Relaxed structures: VPt

The crystal structure of VPt was changed from Pmma to CsCl type or P4/mmm. The composition was held, and the atoms and the lattice relaxed within each structure's symmetry.

VPt (Pmma), relaxed in OFR2 (VASP):
{"group": "Pmma", "cell": {"a": 4.361, "b": 2.673, "c": 4.756}, "sites": [["Pt", "2f", 0.25, 0.5, 0.3198], ["V", "2e", 0.25, 0, 0.8299]]}

VPt (P4/mmm), relaxed in OFR2 (VASP):
{"group": "P4/mmm", "cell": {"a": 2.675, "c": 3.872}, "sites": [["Pt", "1d", 0.5, 0.5, 0.5], ["V", "1a", 0, 0, 0]]}
